Relaxed structures: NbW3Se8

One point defect at a time was put into NbW3Se8: Se vacancy (site 1 of 4); Se vacancy (site 4 of 4); W vacancy (site 3 of 3). The perfect cell has 24 atoms. Its lattice was held, and the atoms relaxed.

NbW3Se8 (Pmm2), relaxed in r2SCAN+rVV10 (VASP):
{"group": "Pmm2", "cell": {"a": 3.346, "b": 13.031, "c": 5.795}, "sites": [["Nb", "1c", 0.5, 0, 0.6767], ["Se", "2g", 0, 0.1314, 0.8365], ["Se", "2g", 0, 0.3732, 0.1667], ["Se", "2h", 0.5, 0.1257, 0.33], ["Se", "2h", 0.5, 0.3732, 0.6666], ["W", "1a", 0, 0, 0.157], ["W", "1b", 0, 0.5, 0.8334], ["W", "1d", 0.5, 0.5, 0.3332]]}

A neutral Se vacancy (site 1 of 4) in NbW3Se8 (Pmm2), 24-atom cell, relaxed in r2SCAN+rVV10 (VASP):
23
Lattice="-3.3464 0 -5.7954 3.3464 0 -5.7954 0 -13.0313 0" pbc="T T T"
W 0.001 -0.006 -10.687
Se 0.031 -8.136 -10.638
Se -0.006 -4.866 -10.614
Se 1.673 -8.208 -7.721
Se -1.673 -8.135 -7.685
Se -1.673 -4.867 -7.73
Nb -1.673 -0.007 -7.674
Nb 1.673 -0.006 -7.674
W 0.071 -6.51 -6.796
Se 0 -11.328 -6.749
Se 0.001 -1.722 -6.748
W -0.001 -0.006 -4.891
Se -0.031 -8.136 -4.842
Se 0.006 -4.866 -4.819
Se -1.673 -11.402 -3.888
Se 1.673 -11.402 -3.887
W 1.673 -6.51 -3.859
Se -1.673 -1.647 -3.889
Se 1.673 -1.647 -3.889
W -1.673 -6.511 -3.776
Se 0 -11.328 -0.953
W -0.071 -6.51 -1.001
Se -0.001 -1.722 -0.952

A neutral Se vacancy (site 1 of 4) in NbW3Se8 (Pmm2), 24-atom cell, relaxed in rev-vdW-DF2 (VASP):
23
Lattice="-3.3409 0 -5.7864 3.3409 0 -5.7864 0 -12.9456 0" pbc="T T T"
W 0.001 -12.942 -10.658
Se 0.032 -8.116 -10.622
Se -0.005 -4.811 -10.599
Nb -1.67 -12.943 -7.673
Nb 1.67 -12.944 -7.674
Se 1.67 -8.201 -7.709
Se -1.67 -8.115 -7.672
Se -1.67 -4.811 -7.717
W 0.077 -6.473 -6.79
Se 0 -11.221 -6.739
Se 0.001 -1.728 -6.737
W -0.001 -12.942 -4.872
Se -0.032 -8.116 -4.836
Se 0.005 -4.811 -4.812
Se -1.67 -11.284 -3.88
Se 1.67 -11.284 -3.88
W 1.67 -6.474 -3.853
Se -1.67 -1.663 -3.882
Se 1.67 -1.663 -3.882
W -1.67 -6.474 -3.764
Se 0 -11.221 -0.953
W -0.077 -6.473 -1.003
Se -0.001 -1.728 -0.951

A neutral Se vacancy (site 4 of 4) in NbW3Se8 (Pmm2), 24-atom cell, relaxed in r2SCAN+rVV10 (VASP):
23
Lattice="-3.3464 0 -5.7954 3.3464 0 -5.7954 0 -13.0313 0" pbc="T T T"
W 0.173 -13.019 -10.559
Se 0.003 -8.172 -10.621
Se -0.003 -4.87 -10.626
Nb 1.673 -12.985 -7.921
Nb -1.673 -13.023 -7.728
Se -1.673 -8.175 -7.727
Se 1.673 -8.173 -7.73
Se -1.673 -4.868 -7.726
Se 1.673 -4.871 -7.722
W -0.001 -6.523 -6.76
Se -0.019 -11.359 -6.696
Se 0.035 -1.625 -6.726
W -0.173 -13.019 -4.763
Se -0.003 -8.172 -4.826
Se 0.003 -4.87 -4.83
Se 1.673 -11.395 -3.913
W -1.673 -6.516 -3.863
W 1.673 -6.522 -3.862
Se -1.673 -1.811 -3.875
Se 1.673 -1.603 -3.939
W 0.001 -6.523 -0.965
Se 0.019 -11.359 -0.9
Se -0.035 -1.625 -0.931

A neutral Se vacancy (site 4 of 4) in NbW3Se8 (Pmm2), 24-atom cell, relaxed in rev-vdW-DF2 (VASP):
23
Lattice="-3.3409 0 -5.7864 3.3409 0 -5.7864 0 -12.9456 0" pbc="T T T"
Se 0.003 -8.143 -10.604
Se -0.004 -4.802 -10.61
W 0.168 -12.938 -10.545
Nb 1.67 -12.906 -7.894
Nb -1.67 -12.943 -7.715
Se -1.67 -8.146 -7.715
Se 1.67 -8.144 -7.719
Se -1.67 -4.799 -7.714
Se 1.67 -4.802 -7.709
W -0.001 -6.474 -6.75
Se -0.017 -11.261 -6.69
Se 0.035 -1.644 -6.718
W -0.168 -12.938 -4.759
Se -0.003 -8.143 -4.818
Se 0.004 -4.802 -4.824
Se 1.67 -11.299 -3.906
W -1.67 -6.465 -3.857
W 1.67 -6.473 -3.856
Se -1.67 -1.832 -3.866
Se 1.67 -1.622 -3.929
W 0.001 -6.474 -0.964
Se 0.017 -11.261 -0.904
Se -0.035 -1.644 -0.932

A neutral W vacancy (site 3 of 3) in NbW3Se8 (Pmm2), 24-atom cell, relaxed in r2SCAN+rVV10 (VASP):
{"group": "Amm2", "cell": {"a": 13.031, "b": 6.693, "c": 11.591}, "sites": [["Nb", "4d", 0, 0.2352, 0.1676], ["Se", "4c", 0.1251, 0, 0.5788], ["Se", "4c", 0.1363, 0, 0.0904], ["Se", "4c", 0.3731, 0, 0.4159], ["Se", "4c", 0.3733, 0, 0.916], ["Se", "8f", 0.1271, 0.2482, 0.3348], ["Se", "8f", 0.3733, 0.2496, 0.666], ["W", "2a", 0, 0, 0.4079], ["W", "2b", 0.5, 0, 0.0828], ["W", "2b", 0.5, 0, 0.5824], ["W", "4e", 0.5, 0.2499, 0.3327]]}

A neutral W vacancy (site 3 of 3) in NbW3Se8 (Pmm2), 24-atom cell, relaxed in rev-vdW-DF2 (VASP):
{"group": "Amm2", "cell": {"a": 12.946, "b": 6.682, "c": 11.573}, "sites": [["Nb", "4d", 0, 0.2366, 0.1663], ["Se", "4c", 0.128, 0, 0.5792], ["Se", "4c", 0.1386, 0, 0.0895], ["Se", "4c", 0.3707, 0, 0.416], ["Se", "4c", 0.371, 0, 0.9161], ["Se", "8f", 0.1285, 0.25, 0.3349], ["Se", "8f", 0.3709, 0.2495, 0.6661], ["W", "2a", 0, 0, 0.41], ["W", "2b", 0.5, 0, 0.0829], ["W", "2b", 0.5, 0, 0.5824], ["W", "4e", 0.5, 0.2499, 0.3328]]}
